Monoclinic MgHg3S2TeSe from first principles

MgHg3S2TeSe was built from MgZn3S2Te2 (Pm; itself made from ZnS by substitution) by replacing 50% of the Te by Se in an ordered pattern, then replacing Zn by Hg.

VASP relaxed the cell in r2SCAN, with PBE PAW potentials (Mg, S, Se, Te, Hg), a 500 eV cutoff, Gaussian smearing of 0.1 eV. That geometry also served for the hybrid HSE06 (VASP). A copy was also relaxed with PBEsol (VASP) and the machine-learned potential PET-OMat-S.

Computing times, on virtual CPUs of a shared Intel Xeon server
Method | k-points | One run
r2SCAN (VASP) | 6×10×6 | not given
r2SCAN (GPAW) | 6×10×6 | 10 min on 8 CPUs
PBEsol (VASP) | 6×10×6 | not given
SCAN+rVV10 (VASP) | 6×10×6 | not given
LAK (VASP) | 6×10×6 | not given
HSEsol (VASP) | 3×5×3 | not given
HSE06 (VASP) | 3×5×3 | not given
PET-OMat-S | n/a | under 1 s on 1 CPU
One run is the wall time to compute the 8-atom cell from scratch, at fixed geometry with those k-points, plus any analysis of its bands, orbitals and charges, which differs between methods.

Spin-orbit coupling is left out of the properties listed below, though the crystal holds Hg and Te. The formation energy's elemental references include the S8 molecule.

The crystal is monoclinic (Pm). Its primitive cell in POSCAR format:
MgHg3S2TeSe
1.0
7.0716 0 0.0086
0 4.3304 0
0.0096 0 7.412
Mg S Hg Se Te
1 2 3 1 1
Direct
0.4571 0 0.3459
0.3833 0 0.6713
0.8838 0.5 0.8248
0.0033 0.5 0.1489
0.019 0 0.6774
0.5203 0.5 0.8258
0.38 0.5 0.1691
0.8533 0 0.3366

Mg has 1 S at 2.47, 2 Se at 2.59 and 1 Te at 2.80 Å.

Property | r2SCAN | HSE06 | PBEsol | PET-OMat-S
Band gap (eV) | 0.00 | 0.44 | 0.00 | n/a
Formation energy (eV/atom) | −0.473 | n/a | −0.391 | −0.383
Volume per atom (Å³) | 28.37 | n/a | 27.77 | 29.29
Bulk modulus (GPa) | n/a | n/a | n/a | 42

It has no band gap in r2SCAN. In GPAW, r2SCAN gives a band gap of 0.09 eV and a formation energy of −0.515 eV/atom.

At 0 K, PET-OMat-S finds no imaginary vibration in a supercell of 16 atoms.